Relaxed structures: TiRhCu2Al8

In TiRhCu2Al8, every Cu atom was replaced by Ag or Ir. Each began in the structure of TiRhCu2Al8, and the atoms and the lattice relaxed within its symmetry.

TiRhCu2Al8 (P422), relaxed in r2SCAN (our DFT code):
{"group": "P422", "cell": {"a": 6.196, "c": 4.834}, "sites": [["Al", "8p", 0.1476, 0.3363, 0.7333], ["Cu", "1a", 0, 0, 0], ["Cu", "1b", 0, 0, 0.5], ["Rh", "1d", 0.5, 0.5, 0.5], ["Ti", "1c", 0.5, 0.5, 0]]}

TiRhCu2Al8 (P422), relaxed in PBEsol (our DFT code):
{"group": "P422", "cell": {"a": 6.146, "c": 4.912}, "sites": [["Al", "8p", 0.1506, 0.3353, 0.7352], ["Cu", "1a", 0, 0, 0], ["Cu", "1b", 0, 0, 0.5], ["Rh", "1d", 0.5, 0.5, 0.5], ["Ti", "1c", 0.5, 0.5, 0]]}

TiRhCu2Al8 (P422), relaxed in r2SCAN+D3(BJ)-ATM (our DFT code):
{"group": "P422", "cell": {"a": 6.176, "c": 4.804}, "sites": [["Al", "8p", 0.147, 0.3365, 0.7337], ["Cu", "1a", 0, 0, 0], ["Cu", "1b", 0, 0, 0.5], ["Rh", "1d", 0.5, 0.5, 0.5], ["Ti", "1c", 0.5, 0.5, 0]]}

TiRhCu2Al8 (P422), relaxed in optB88-vdW (SIESTA):
{"group": "P422", "cell": {"a": 6.232, "c": 5.029}, "sites": [["Al", "8p", 0.1514, 0.3354, 0.7346], ["Cu", "1a", 0, 0, 0], ["Cu", "1b", 0, 0, 0.5], ["Rh", "1d", 0.5, 0.5, 0.5], ["Ti", "1c", 0.5, 0.5, 0]]}

TiRhAg2Al8 (P422), unstable to distortion according to a learned potential, relaxed in PBEsol (our DFT code):
{"group": "P422", "cell": {"a": 6.242, "c": 5.199}, "sites": [["Ag", "1a", 0, 0, 0], ["Ag", "1b", 0, 0, 0.5], ["Al", "8p", 0.1638, 0.3504, 0.7349], ["Rh", "1d", 0.5, 0.5, 0.5], ["Ti", "1c", 0.5, 0.5, 0]]}

TiRhAg2Al8 (P422), unstable to distortion according to a learned potential, relaxed in r2SCAN+D3(BJ)-ATM (our DFT code):
{"group": "P422", "cell": {"a": 6.245, "c": 5.179}, "sites": [["Ag", "1a", 0, 0, 0], ["Ag", "1b", 0, 0, 0.5], ["Al", "8p", 0.1634, 0.351, 0.7326], ["Rh", "1d", 0.5, 0.5, 0.5], ["Ti", "1c", 0.5, 0.5, 0]]}

TiRhAg2Al8 (P422), unstable to distortion according to a learned potential, relaxed in optB88-vdW (SIESTA):
{"group": "P422", "cell": {"a": 6.362, "c": 5.306}, "sites": [["Ag", "1a", 0, 0, 0], ["Ag", "1b", 0, 0, 0.5], ["Al", "8p", 0.1629, 0.3535, 0.7331], ["Rh", "1d", 0.5, 0.5, 0.5], ["Ti", "1c", 0.5, 0.5, 0]]}

TiRhIr2Al8 (P4/mmm), relaxed in PBEsol (our DFT code):
{"group": "P4/mmm", "cell": {"a": 6.177, "c": 5.502}, "sites": [["Al", "8r", 0.2457, 0.2457, 0.2501], ["Ir", "1a", 0, 0, 0], ["Ir", "1b", 0, 0, 0.5], ["Rh", "1d", 0.5, 0.5, 0.5], ["Ti", "1c", 0.5, 0.5, 0]]}

TiRhIr2Al8 (P4/mmm), relaxed in r2SCAN+D3(BJ)-ATM (our DFT code):
{"group": "P4/mmm", "cell": {"a": 6.176, "c": 5.496}, "sites": [["Al", "8r", 0.2453, 0.2453, 0.25], ["Ir", "1a", 0, 0, 0], ["Ir", "1b", 0, 0, 0.5], ["Rh", "1d", 0.5, 0.5, 0.5], ["Ti", "1c", 0.5, 0.5, 0]]}

TiRhIr2Al8 (P4/mmm), relaxed in optB88-vdW (SIESTA):
{"group": "P4/mmm", "cell": {"a": 6.266, "c": 5.581}, "sites": [["Al", "8r", 0.2455, 0.2455, 0.2499], ["Ir", "1a", 0, 0, 0], ["Ir", "1b", 0, 0, 0.5], ["Rh", "1d", 0.5, 0.5, 0.5], ["Ti", "1c", 0.5, 0.5, 0]]}

TiRhAg2Al8 (P422), held on the lattice of TiRhCu2Al8, relaxed in r2SCAN (our DFT code):
{"group": "P422", "cell": {"a": 6.196, "c": 4.834}, "sites": [["Ag", "1a", 0, 0, 0], ["Ag", "1b", 0, 0, 0.5], ["Al", "8p", 0.1555, 0.3531, 0.7345], ["Rh", "1d", 0.5, 0.5, 0.5], ["Ti", "1c", 0.5, 0.5, 0]]}

TiRhAg2Al8 (P422), held on the lattice of TiRhCu2Al8, relaxed in PBEsol (our DFT code):
{"group": "P422", "cell": {"a": 6.145, "c": 4.913}, "sites": [["Ag", "1a", 0, 0, 0], ["Ag", "1b", 0, 0, 0.5], ["Al", "8p", 0.1578, 0.3524, 0.7362], ["Rh", "1d", 0.5, 0.5, 0.5], ["Ti", "1c", 0.5, 0.5, 0]]}

TiRhAg2Al8 (P422), held on the lattice of TiRhCu2Al8, relaxed in r2SCAN+D3(BJ)-ATM (our DFT code):
{"group": "P422", "cell": {"a": 6.174, "c": 4.807}, "sites": [["Ag", "1a", 0, 0, 0], ["Ag", "1b", 0, 0, 0.5], ["Al", "8p", 0.155, 0.3531, 0.7349], ["Rh", "1d", 0.5, 0.5, 0.5], ["Ti", "1c", 0.5, 0.5, 0]]}

TiRhAg2Al8 (P422), held on the lattice of TiRhCu2Al8, relaxed in optB88-vdW (SIESTA):
{"group": "P422", "cell": {"a": 6.232, "c": 5.029}, "sites": [["Ag", "1a", 0, 0, 0], ["Ag", "1b", 0, 0, 0.5], ["Al", "8p", 0.1579, 0.354, 0.735], ["Rh", "1d", 0.5, 0.5, 0.5], ["Ti", "1c", 0.5, 0.5, 0]]}
